Relaxed structures: Y6ZnTe3S2

In Y6ZnTe3S2, one S atom in 6 was replaced by P, Cl or Se. All runs used one cell of 36 atoms, in which the atoms and the lattice relaxed.

Y6ZnTe3S2 (C2/m), relaxed in r2SCAN:
{"group": "C2/m", "cell": {"a": 7.163, "b": 12.377, "c": 7.412, "beta": 108.66}, "sites": [["S", "4g", 0, 0.334, 0], ["Te", "2d", 0, 0.5, 0.5], ["Te", "4h", 0, 0.168, 0.5], ["Y", "4i", 0.2407, 0.5, 0.215], ["Y", "8j", 0.2368, 0.1656, 0.2154], ["Zn", "2a", 0, 0, 0]]}

Y6ZnTe3S2 (C2/m), relaxed in PBEsol:
{"group": "C2/m", "cell": {"a": 7.042, "b": 12.148, "c": 7.327, "beta": 108.55}, "sites": [["S", "4g", 0, 0.3334, 0], ["Te", "2d", 0, 0.5, 0.5], ["Te", "4h", 0, 0.1656, 0.5], ["Y", "4i", 0.2335, 0.5, 0.2144], ["Y", "8j", 0.2406, 0.1688, 0.2173], ["Zn", "2a", 0, 0, 0]]}

Y6ZnTe3S2 (C2/m), relaxed in HSE06:
{"group": "C2/m", "cell": {"a": 7.139, "b": 12.331, "c": 7.395, "beta": 108.61}, "sites": [["S", "4g", 0, 0.3339, 0], ["Te", "2d", 0, 0.5, 0.5], ["Te", "4h", 0, 0.1675, 0.5], ["Y", "4i", 0.2387, 0.5, 0.2153], ["Y", "8j", 0.2379, 0.1666, 0.2163], ["Zn", "2a", 0, 0, 0]]}

P substituting for S in Y6ZnTe3S2 (C2/m), 1 in 6, relaxed in r2SCAN:
36
Lattice="-1.2154 -6.2002 -7.015 -1.2154 6.2002 -7.015 9.5617 0 -7.0153" pbc="T T T"
Y 7.157 -4.154 -15.544
Y 3.533 -2.057 -15.546
Y -0.036 -0.022 -15.541
Y 7.115 0.001 -15.542
Y 3.569 2.053 -15.544
Y 7.154 4.15 -15.541
P 1.162 -2.057 -14.03
Zn 4.76 0.002 -14.029
S 1.162 2.064 -14.03
S 8.345 2.058 -14.032
Y 5.947 -2.051 -12.52
Y 2.36 -0.022 -12.519
Y 5.944 2.046 -12.516
Te 3.573 -6.19 -10.536
Te -0.032 -4.126 -10.511
Te 7.158 -4.113 -10.523
Te 3.578 -2.081 -10.513
Te -0.035 0.01 -10.509
Te 7.158 -0.005 -10.523
Te 3.57 2.074 -10.534
Te 7.158 4.112 -10.523
Y 1.192 -2.05 -8.537
Y 4.75 -0.002 -8.522
Y 1.202 2.083 -8.529
S -1.215 -2.059 -7.019
S 5.968 -2.059 -7.011
Zn 2.377 -0.009 -7.015
Zn 9.556 0.002 -7.016
S 5.971 2.058 -7.014
Y -0.03 -4.148 -5.502
Y 3.562 -2.05 -5.493
Y 0.004 -0.002 -5.508
Y 7.2 0.001 -5.504
Y 3.552 2.083 -5.501
Y 0.006 4.143 -5.499
Te 1.176 -2.081 -3.517

P substituting for S in Y6ZnTe3S2 (C2/m), 1 in 6, relaxed in PBEsol:
36
Lattice="-1.1949 -6.0885 -6.9363 -1.1949 6.0885 -6.9363 9.4002 0 -6.9364" pbc="T T T"
Te 5.842 -2.02 -17.341
Te 5.842 2.019 -17.341
Y 7.012 -4.038 -15.383
Y 3.465 -2.056 -15.384
Y 0.001 -0.009 -15.369
Y 7.05 -0.001 -15.364
Y 3.487 2.057 -15.379
Y 7.008 4.035 -15.379
P 1.142 -2.025 -13.873
Zn 4.681 0.004 -13.87
S 4.673 4.059 -13.868
Y 5.87 -2.054 -12.366
Y 2.282 -0.009 -12.376
Y 5.866 2.051 -12.362
Te 3.512 -6.081 -10.409
Te 3.516 -2.016 -10.398
Te -0.033 0.007 -10.399
Te 7.037 -0.005 -10.404
Te 3.513 2.011 -10.408
Y 1.146 -2.053 -8.454
Y 1.155 2.069 -8.451
Y 4.722 -0.004 -8.422
S 2.337 -4.057 -6.936
S -1.194 -2.029 -6.941
Zn 2.337 -0.01 -6.936
Zn 9.393 0.004 -6.939
S -1.195 2.027 -6.939
S 5.868 2.027 -6.934
Y -0.049 -0.004 -5.451
Y -0.008 -4.031 -5.43
Y 3.527 -2.053 -5.419
Y 7.023 -0.001 -5.445
Y 3.518 2.069 -5.422
Y 0.013 4.033 -5.425
Te 1.157 -2.016 -3.474
Te 1.161 2.011 -3.464

P substituting for S in Y6ZnTe3S2 (C2/m), 1 in 6, relaxed in HSE06:
36
Lattice="-1.2137 -6.1768 -7.0004 -1.2137 6.1768 -7.0004 9.5314 0 -6.9977" pbc="T T T"
Y 7.125 -4.128 -15.515
Y 3.513 -2.062 -15.519
Y -0.026 -0.02 -15.511
Y 7.104 0.001 -15.508
Y 3.549 2.059 -15.516
Y 7.121 4.122 -15.511
P 1.154 -2.05 -14
Zn 4.741 0.002 -13.999
S 1.154 2.056 -14
Y 5.933 -2.055 -12.486
Y 2.335 -0.02 -12.489
Y 5.929 2.049 -12.482
Te 3.56 -6.166 -10.512
Te -0.035 -4.118 -10.489
Te 7.134 -4.104 -10.498
Te 3.565 -2.066 -10.492
Te -0.038 0.01 -10.487
Te 7.134 -0.006 -10.498
Te 3.557 2.059 -10.51
Te 7.134 4.103 -10.498
Y 1.181 -2.055 -8.525
Y 4.749 -0.004 -8.505
Y 1.189 2.086 -8.518
S -1.213 -2.052 -7.005
S 5.949 -2.052 -6.994
Zn 2.368 -0.008 -7
Zn 9.526 0.002 -6.998
S -1.215 2.051 -7.002
S 5.951 2.051 -6.997
Y -0.026 -4.118 -5.484
Y 3.555 -2.055 -5.474
Y -0.013 -0.004 -5.494
Y 7.163 0.001 -5.489
Y 3.547 2.086 -5.481
Y 0.009 4.115 -5.48
Te 1.171 -2.066 -3.507

Cl substituting for S in Y6ZnTe3S2 (C2/m), 1 in 6, relaxed in r2SCAN:
36
Lattice="-1.2155 -6.201 -7.0253 -1.2155 6.201 -7.0253 9.5449 0 -7.0226" pbc="T T T"
Te 2.344 -0.034 -17.509
Y 7.141 -4.131 -15.556
Y 3.671 -2.052 -15.564
Y 7.141 -0.005 -15.554
Y 3.557 2.07 -15.555
Y 7.134 4.151 -15.565
S 8.317 2.051 -14.055
S 8.327 -2.06 -14.044
Cl 1.156 -2.048 -14.05
Zn 4.75 0.007 -14.045
S 1.156 2.061 -14.05
Y 5.938 -2.05 -12.532
Y 2.455 0.107 -12.495
Y 5.931 2.07 -12.54
Te -0.04 -4.079 -10.584
Te 3.541 -2.092 -10.555
Te -0.032 -0.034 -10.59
Te 7.144 -4.126 -10.536
Te 7.144 0.009 -10.536
Te 3.567 2.122 -10.49
Te -0.014 4.109 -10.519
Te 7.144 4.121 -10.536
Y 1.072 -6.094 -8.579
Y 1.124 1.932 -8.578
Y 1.174 -2.061 -8.528
Y 4.739 -0.013 -8.531
S 5.961 -2.06 -7.028
Zn 2.371 -0.002 -7.024
Zn 9.538 0.007 -7.026
S 5.971 2.051 -7.017
Y -0.029 -4.131 -5.519
Y 3.569 -2.061 -5.521
Y 0.004 -0.013 -5.518
Y 7.146 -0.005 -5.518
Y 3.619 1.932 -5.471
Y -0.144 4.149 -5.511

Cl substituting for S in Y6ZnTe3S2 (C2/m), 1 in 6, relaxed in PBEsol:
36
Lattice="-1.1902 -6.0851 -6.9535 -1.1902 6.0851 -6.9535 9.3759 0 -6.9559" pbc="T T T"
Te 5.83 -2.018 -17.386
Te 5.83 2.008 -17.386
Te 2.315 -0.028 -17.348
Y 7.003 -4.024 -15.414
Y 3.569 -2.056 -15.421
Y 7.054 -0.006 -15.396
Y -0.061 0.086 -15.428
Y 3.473 2.065 -15.414
Y 6.995 4.032 -15.421
Cl 1.142 -2.025 -13.908
S 8.185 -2.028 -13.905
Zn 4.662 0.002 -13.908
S 8.169 2.017 -13.913
Y 5.855 -2.053 -12.397
Y 2.344 0.086 -12.387
Y 5.846 2.061 -12.404
Te -0.032 -0.028 -10.468
Te 3.485 -2.019 -10.446
Te 7.02 0.006 -10.432
Te 3.5 2.047 -10.4
Te -0.012 4.066 -10.416
Y 1.14 -2.052 -8.456
Y 1.092 1.959 -8.497
Y 4.703 -0.006 -8.445
Zn -1.189 -6.083 -6.955
S 2.332 -4.044 -6.954
S 5.855 -2.028 -6.96
Zn 2.332 0.007 -6.954
S 5.87 2.017 -6.951
Y 3.524 -2.052 -5.452
Y -0.04 -0.006 -5.464
Y 6.986 -0.006 -5.468
Y 0 -4.02 -5.448
Y 3.572 1.959 -5.412
Y -0.096 4.029 -5.441
Te 1.163 2.047 -3.509

Cl substituting for S in Y6ZnTe3S2 (C2/m), 1 in 6, relaxed in HSE06:
36
Lattice="-1.2135 -6.1777 -7.016 -1.2135 6.1777 -7.016 9.5123 0 -7.0104" pbc="T T T"
Te 2.332 -0.036 -17.481
Te 5.905 2.058 -17.535
Y 7.108 -4.102 -15.539
Y 3.655 -2.057 -15.545
Y 7.133 -0.008 -15.534
Y 3.535 2.074 -15.539
Y 7.099 4.123 -15.549
S 8.297 -2.053 -14.021
Cl 1.148 -2.037 -14.03
Zn 4.734 0.008 -14.025
S 8.283 2.042 -14.035
S 1.148 2.055 -14.03
Y 5.923 -2.054 -12.506
Y 2.434 0.11 -12.474
Y 5.914 2.076 -12.515
Te -0.042 -4.066 -10.572
Te -0.036 -0.036 -10.58
Te 3.528 -2.078 -10.539
Te 7.118 0.01 -10.519
Te 3.553 2.112 -10.472
Te -0.018 4.099 -10.505
Te 7.118 4.112 -10.519
Y 1.076 -6.068 -8.57
Y 1.108 1.931 -8.574
Y 1.161 -2.063 -8.522
Y 4.736 -0.012 -8.52
S 5.939 -2.053 -7.018
Zn 2.362 -0.003 -7.014
Zn 9.502 0.008 -7.014
S 5.953 2.042 -7.004
Y -0.025 -4.104 -5.505
Y 3.563 -2.063 -5.506
Y -0.012 -0.012 -5.508
Y 7.103 -0.008 -5.505
Y 3.615 1.931 -5.454
Y -0.144 4.12 -5.499

Se substituting for S in Y6ZnTe3S2 (C2/m), 1 in 6, relaxed in r2SCAN:
36
Lattice="-1.215 -6.2088 -7.0257 -1.215 6.2088 -7.0257 9.5646 0 -7.0269" pbc="T T T"
Te 2.36 -0.015 -17.54
Y 7.156 -4.148 -15.564
Y 3.631 -2.051 -15.575
Y 7.138 0 -15.563
Y -0.101 0.052 -15.594
Y 3.576 2.065 -15.561
Y 7.15 4.158 -15.566
Se 1.163 -2.06 -14.052
S 1.163 2.065 -14.052
S 8.346 2.058 -14.059
Zn 4.77 0.009 -14.049
Y 5.956 -2.051 -12.539
Y 2.427 0.052 -12.51
Y 5.949 2.06 -12.541
Te -0.041 -4.105 -10.56
Te -0.033 -0.015 -10.563
Te 7.16 -4.123 -10.54
Te 3.569 -2.092 -10.543
Te 7.16 0.003 -10.54
Te 3.583 2.104 -10.518
Te -0.028 4.117 -10.535
Te 7.16 4.123 -10.54
Y 1.163 1.994 -8.57
Y 1.187 -2.057 -8.542
Y 4.754 -0.012 -8.533
S -1.215 -2.062 -7.03
S 5.971 -2.062 -7.023
Zn 2.378 -0.012 -7.026
Zn 9.551 0.009 -7.03
S 5.975 2.058 -7.02
Y -0.035 -4.144 -5.517
Y 3.569 -2.057 -5.51
Y 0.002 -0.012 -5.519
Y 7.183 0 -5.516
Y 3.593 1.995 -5.482
Y -0.09 4.158 -5.503

Se substituting for S in Y6ZnTe3S2 (C2/m), 1 in 6, relaxed in PBEsol:
36
Lattice="-1.1946 -6.0953 -6.9488 -1.1946 6.0953 -6.9488 9.4035 0 -6.95" pbc="T T T"
Te 5.845 -2.021 -17.373
Te 5.845 2.018 -17.373
Te 2.324 -0.019 -17.343
Y 7.017 -4.035 -15.408
Y 3.555 -2.054 -15.414
Y 7.065 -0.003 -15.392
Y -0.051 0.059 -15.42
Y 3.491 2.067 -15.403
Y 7.008 4.041 -15.408
S 4.684 -4.072 -13.891
Se 1.144 -2.03 -13.898
Zn 4.69 0.009 -13.895
S 8.201 2.023 -13.906
S 4.676 4.065 -13.894
Y 5.877 -2.054 -12.389
Y 2.338 0.059 -12.376
Y 5.868 2.06 -12.389
Te -0.037 -0.019 -10.453
Te 3.508 -2.023 -10.429
Te 7.04 0.002 -10.424
Te 3.523 2.041 -10.399
Y 1.144 -2.056 -8.463
Y 1.116 1.992 -8.493
Y 4.723 -0.011 -8.436
S -1.195 -2.031 -6.953
Zn 9.39 0.009 -6.953
S 2.338 -4.057 -6.949
Zn 2.338 -0.01 -6.949
Y -0.047 -0.011 -5.462
Y 7.015 -0.003 -5.456
Y -0.01 -4.028 -5.444
Y 3.533 -2.056 -5.436
Y 3.561 1.992 -5.405
Y -0.073 4.041 -5.434
Te 1.168 -2.023 -3.469
Te 1.154 2.041 -3.499

Se substituting for S in Y6ZnTe3S2 (C2/m), 1 in 6, relaxed in HSE06:
36
Lattice="-1.2123 -6.1855 -7.0134 -1.2123 6.1855 -7.0134 9.5303 0 -7.0124" pbc="T T T"
Te 2.349 -0.016 -17.507
Y 3.609 -2.057 -15.552
Y -0.088 0.053 -15.568
Y 7.124 -4.121 -15.541
Y 7.125 -0.001 -15.537
Y 3.554 2.07 -15.539
Y 7.117 4.13 -15.542
Se 1.156 -2.053 -14.026
Zn 4.751 0.008 -14.024
S 8.314 2.05 -14.033
S 1.156 2.058 -14.026
Y 5.938 -2.056 -12.509
Y 2.401 0.053 -12.484
Y 5.932 2.064 -12.511
Te -0.043 -4.095 -10.541
Te 7.134 -4.113 -10.519
Te 3.555 -2.077 -10.524
Te -0.036 -0.016 -10.546
Te 7.134 0.002 -10.519
Te 3.568 2.091 -10.499
Te -0.03 4.108 -10.516
Te 7.134 4.113 -10.519
Y 1.15 1.999 -8.562
Y 1.175 -2.06 -8.533
Y 4.752 -0.012 -8.519
S -1.212 -2.054 -7.017
S 5.95 -2.054 -7.009
Zn 2.369 -0.011 -7.013
Zn 9.516 0.008 -7.015
S 5.954 2.05 -7.006
Y -0.029 -4.116 -5.5
Y 3.562 -2.06 -5.493
Y -0.014 -0.012 -5.507
Y 7.142 -0.001 -5.501
Y 3.587 1.999 -5.464
Y -0.085 4.128 -5.487
